Relaxed structures: TiCu3S4

In TiCu3S4, every Ti atom was replaced by Zr or Hf. Each began in the structure of TiCu3S4, and the atoms and the lattice relaxed within its symmetry.

TiCu3S4 (I-42m), relaxed in vdW-DF3-opt2 (Quantum ESPRESSO):
{"group": "I-42m", "cell": {"a": 5.254, "c": 10.596}, "sites": [["Cu", "2a", 0, 0, 0], ["Cu", "4d", 0, 0.5, 0.25], ["S", "8i", 0.2494, 0.2494, 0.1255], ["Ti", "2b", 0, 0, 0.5]]}

TiCu3S4 (I-42m), relaxed in HSE06 (our DFT code):
{"group": "I-42m", "cell": {"a": 5.31, "c": 10.65}, "sites": [["Cu", "2a", 0, 0, 0], ["Cu", "4d", 0, 0.5, 0.25], ["S", "8i", 0.2467, 0.2467, 0.6231], ["Ti", "2b", 0, 0, 0.5]]}

ZrCu3S4 (I-42m), relaxed in PBEsol (our DFT code):
{"group": "I-42m", "cell": {"a": 5.308, "c": 10.683}, "sites": [["Cu", "2a", 0, 0, 0], ["Cu", "4d", 0, 0.5, 0.25], ["S", "8i", 0.2365, 0.2365, 0.1314], ["Zr", "2b", 0, 0, 0.5]]}

ZrCu3S4 (I-42m), relaxed in vdW-DF3-opt2 (Quantum ESPRESSO):
{"group": "I-42m", "cell": {"a": 5.349, "c": 10.763}, "sites": [["Cu", "2a", 0, 0, 0], ["Cu", "4d", 0, 0.5, 0.25], ["S", "8i", 0.2376, 0.2376, 0.1309], ["Zr", "2b", 0, 0, 0.5]]}

ZrCu3S4 (I-42m), relaxed in HSE06 (our DFT code):
{"group": "I-42m", "cell": {"a": 5.536, "c": 10.296}, "sites": [["Cu", "2a", 0, 0, 0], ["Cu", "4d", 0, 0.5, 0.25], ["S", "8i", 0.2407, 0.2407, 0.129], ["Zr", "2b", 0, 0, 0.5]]}

HfCu3S4 (I-42m), relaxed in PBEsol (our DFT code):
{"group": "I-42m", "cell": {"a": 5.288, "c": 10.707}, "sites": [["Cu", "2a", 0, 0, 0], ["Cu", "4d", 0, 0.5, 0.25], ["Hf", "2b", 0, 0, 0.5], ["S", "8i", 0.2387, 0.2387, 0.1305]]}

HfCu3S4 (I-42m), relaxed in vdW-DF3-opt2 (Quantum ESPRESSO):
{"group": "I-42m", "cell": {"a": 5.329, "c": 10.772}, "sites": [["Cu", "2a", 0, 0, 0], ["Cu", "4d", 0, 0.5, 0.25], ["Hf", "2b", 0, 0, 0.5], ["S", "8i", 0.24, 0.24, 0.1299]]}

HfCu3S4 (I-42m), relaxed in HSE06 (our DFT code):
{"group": "I-42m", "cell": {"a": 5.508, "c": 10.383}, "sites": [["Cu", "2a", 0, 0, 0], ["Cu", "4d", 0, 0.5, 0.25], ["Hf", "2b", 0, 0, 0.5], ["S", "8i", 0.2424, 0.2424, 0.1283]]}

HfCu3S4 (I-42m), held on the lattice of TiCu3S4, relaxed in r2SCAN (our DFT code):
{"group": "I-42m", "cell": {"a": 5.271, "c": 10.591}, "sites": [["Cu", "2a", 0, 0, 0], ["Cu", "4d", 0, 0.5, 0.25], ["Hf", "2b", 0, 0, 0.5], ["S", "8i", 0.2386, 0.2386, 0.1304]]}

HfCu3S4 (I-42m), held on the lattice of TiCu3S4, relaxed in PBEsol (our DFT code):
{"group": "I-42m", "cell": {"a": 5.21, "c": 10.534}, "sites": [["Cu", "2a", 0, 0, 0], ["Cu", "4d", 0, 0.5, 0.25], ["Hf", "2b", 0, 0, 0.5], ["S", "8i", 0.2369, 0.2369, 0.1313]]}

HfCu3S4 (I-42m), held on the lattice of TiCu3S4, relaxed in vdW-DF3-opt2 (Quantum ESPRESSO):
{"group": "I-42m", "cell": {"a": 5.254, "c": 10.594}, "sites": [["Cu", "2a", 0, 0, 0], ["Cu", "4d", 0, 0.5, 0.25], ["Hf", "2b", 0, 0, 0.5], ["S", "8i", 0.2381, 0.2381, 0.1307]]}

HfCu3S4 (I-42m), held on the lattice of TiCu3S4, relaxed in HSE06 (our DFT code):
{"group": "I-42m", "cell": {"a": 5.31, "c": 10.654}, "sites": [["Cu", "2a", 0, 0, 0], ["Cu", "4d", 0, 0.5, 0.25], ["Hf", "2b", 0, 0, 0.5], ["S", "8i", 0.2404, 0.2404, 0.1294]]}
